Relaxed structures: MnB

In MnB, every Mn atom was replaced by V or Fe. Each began in the structure of MnB, and the atoms and the lattice relaxed within its symmetry.

VB (Pnma), relaxed in PBEsol (VASP):
{"group": "Pnma", "cell": {"a": 5.626, "b": 2.957, "c": 4.276}, "sites": [["B", "4c", 0.034, 0.25, 0.6088], ["V", "4c", 0.1732, 0.25, 0.1201]]}

FeB (Pnma), spin-polarized, relaxed in PBEsol (VASP):
{"group": "Pnma", "cell": {"a": 5.319, "b": 2.939, "c": 3.958}, "sites": [["B", "4c", 0.035, 0.25, 0.6208], ["Fe", "4c", 0.1778, 0.25, 0.1213]]}

VB (Pnma), held on the lattice of MnB, relaxed in PBEsol (VASP):
{"group": "Pnma", "cell": {"a": 5.36, "b": 2.962, "c": 4.069}, "sites": [["B", "4c", 0.0347, 0.25, 0.612], ["V", "4c", 0.1729, 0.25, 0.1211]]}
